Relaxed structures: LaCoIn2Bi

Superlattices of LaCoIn2Bi and LaCoGa2Bi were built with (100) interfaces. Each has n planes of In and then n of Ga, and n was varied. Each stands free: its atoms and lattice relaxed, so the two kinds of layer share one in-plane lattice. The two pure crystals are given unstrained, in the same structure.

LaCoIn2Bi (P4/mmm), relaxed in PBEsol (our DFT code):
{"group": "P4/mmm", "cell": {"a": 4.962, "c": 5.04}, "sites": [["Bi", "1c", 0.5, 0.5, 0], ["Co", "1b", 0, 0, 0.5], ["In", "2e", 0, 0.5, 0.5], ["La", "1a", 0, 0, 0]]}

LaCoIn2Bi (P4/mmm), relaxed in LDA (VASP):
{"group": "P4/mmm", "cell": {"a": 4.916, "c": 4.988}, "sites": [["Bi", "1c", 0.5, 0.5, 0], ["Co", "1b", 0, 0, 0.5], ["In", "2e", 0, 0.5, 0.5], ["La", "1a", 0, 0, 0]]}

LaCoIn2Bi (P4/mmm), relaxed in HSEsol (our DFT code):
{"group": "P4/mmm", "cell": {"a": 4.946, "c": 5.029}, "sites": [["Bi", "1c", 0.5, 0.5, 0], ["Co", "1b", 0, 0, 0.5], ["In", "2e", 0, 0.5, 0.5], ["La", "1a", 0, 0, 0]]}

LaCoIn2Bi (P4/mmm), relaxed in HSE06 (our DFT code):
{"group": "P4/mmm", "cell": {"a": 5.001, "c": 5.092}, "sites": [["Bi", "1c", 0.5, 0.5, 0], ["Co", "1b", 0, 0, 0.5], ["In", "2e", 0, 0.5, 0.5], ["La", "1a", 0, 0, 0]]}

LaCoIn2Bi (P4/mmm), relaxed in vdW-DF (SIESTA):
{"group": "P4/mmm", "cell": {"a": 5.152, "c": 5.301}, "sites": [["Bi", "1c", 0.5, 0.5, 0], ["Co", "1b", 0, 0, 0.5], ["In", "2e", 0, 0.5, 0.5], ["La", "1a", 0, 0, 0]]}

LaCoInGaBi (Pmmm), 1 + 1 superlattice, relaxed in PBEsol (our DFT code):
{"group": "Pmmm", "cell": {"a": 4.614, "b": 5.022, "c": 5.029}, "sites": [["Bi", "1d", 0.5, 0, 0.5], ["Co", "1e", 0, 0.5, 0], ["Ga", "1f", 0.5, 0.5, 0], ["In", "1g", 0, 0.5, 0.5], ["La", "1a", 0, 0, 0]]}

LaCoInGaBi (Pmmm), 1 + 1 superlattice, relaxed in LDA (VASP):
{"group": "Pmmm", "cell": {"a": 4.572, "b": 4.972, "c": 4.985}, "sites": [["Bi", "1d", 0.5, 0, 0.5], ["Co", "1e", 0, 0.5, 0], ["Ga", "1f", 0.5, 0.5, 0], ["In", "1g", 0, 0.5, 0.5], ["La", "1a", 0, 0, 0]]}

LaCoInGaBi (Pmmm), 1 + 1 superlattice, relaxed in HSEsol (our DFT code):
{"group": "Pmmm", "cell": {"a": 4.603, "b": 5.008, "c": 5.015}, "sites": [["Bi", "1d", 0.5, 0, 0.5], ["Co", "1e", 0, 0.5, 0], ["Ga", "1f", 0.5, 0.5, 0], ["In", "1g", 0, 0.5, 0.5], ["La", "1a", 0, 0, 0]]}

LaCoInGaBi (Pmmm), 1 + 1 superlattice, relaxed in HSE06 (our DFT code):
{"group": "Pmmm", "cell": {"a": 4.652, "b": 5.069, "c": 5.073}, "sites": [["Bi", "1f", 0.5, 0.5, 0], ["Co", "1c", 0, 0, 0.5], ["Ga", "1d", 0.5, 0, 0.5], ["In", "1g", 0, 0.5, 0.5], ["La", "1a", 0, 0, 0]]}

LaCoInGaBi (Pmmm), 1 + 1 superlattice, relaxed in vdW-DF (SIESTA):
{"group": "Pmmm", "cell": {"a": 4.785, "b": 5.225, "c": 5.298}, "sites": [["Bi", "1f", 0.5, 0.5, 0], ["Co", "1c", 0, 0, 0.5], ["Ga", "1d", 0.5, 0, 0.5], ["In", "1g", 0, 0.5, 0.5], ["La", "1a", 0, 0, 0]]}

LaCoInGaBi (Pmm2), 2 + 2 superlattice, relaxed in PBEsol (our DFT code):
{"group": "Pmm2", "cell": {"a": 4.83, "b": 5.045, "c": 9.614}, "sites": [["Bi", "1c", 0.5, 0, 0.2469], ["Bi", "1c", 0.5, 0, 0.7513], ["Co", "1b", 0, 0.5, 0.0111], ["Co", "1b", 0, 0.5, 0.4884], ["Ga", "1b", 0, 0.5, 0.2497], ["Ga", "1d", 0.5, 0.5, 0.0126], ["In", "1b", 0, 0.5, 0.7502], ["In", "1d", 0.5, 0.5, 0.4908], ["La", "1a", 0, 0, 0.0046], ["La", "1a", 0, 0, 0.4943]]}

LaCoInGaBi (Pmm2), 2 + 2 superlattice, relaxed in HSE06 (our DFT code):
{"group": "Pmm2", "cell": {"a": 4.868, "b": 5.089, "c": 9.698}, "sites": [["Bi", "1c", 0.5, 0, 0.2473], ["Bi", "1c", 0.5, 0, 0.7509], ["Co", "1b", 0, 0.5, 0.0114], ["Co", "1b", 0, 0.5, 0.4885], ["Ga", "1b", 0, 0.5, 0.2499], ["Ga", "1d", 0.5, 0.5, 0.0135], ["In", "1b", 0, 0.5, 0.7502], ["In", "1d", 0.5, 0.5, 0.4892], ["La", "1a", 0, 0, 0.0048], ["La", "1a", 0, 0, 0.4944]]}

LaCoGa2Bi (P4/mmm), relaxed in PBEsol (our DFT code):
{"group": "P4/mmm", "cell": {"a": 4.678, "c": 5.008}, "sites": [["Bi", "1c", 0.5, 0.5, 0], ["Co", "1b", 0, 0, 0.5], ["Ga", "2e", 0, 0.5, 0.5], ["La", "1a", 0, 0, 0]]}

LaCoGa2Bi (P4/mmm), relaxed in LDA (VASP):
{"group": "P4/mmm", "cell": {"a": 4.638, "c": 4.954}, "sites": [["Bi", "1c", 0.5, 0.5, 0], ["Co", "1b", 0, 0, 0.5], ["Ga", "2e", 0, 0.5, 0.5], ["La", "1a", 0, 0, 0]]}

LaCoGa2Bi (P4/mmm), relaxed in HSEsol (our DFT code):
{"group": "P4/mmm", "cell": {"a": 4.667, "c": 5.006}, "sites": [["Bi", "1c", 0.5, 0.5, 0], ["Co", "1b", 0, 0, 0.5], ["Ga", "2e", 0, 0.5, 0.5], ["La", "1a", 0, 0, 0]]}

LaCoGa2Bi (P4/mmm), relaxed in HSE06 (our DFT code):
{"group": "P4/mmm", "cell": {"a": 4.715, "c": 5.071}, "sites": [["Bi", "1c", 0.5, 0.5, 0], ["Co", "1b", 0, 0, 0.5], ["Ga", "2e", 0, 0.5, 0.5], ["La", "1a", 0, 0, 0]]}

LaCoGa2Bi (P4/mmm), relaxed in vdW-DF (SIESTA):
{"group": "P4/mmm", "cell": {"a": 4.851, "c": 5.319}, "sites": [["Bi", "1c", 0.5, 0.5, 0], ["Co", "1b", 0, 0, 0.5], ["Ga", "2e", 0, 0.5, 0.5], ["La", "1a", 0, 0, 0]]}
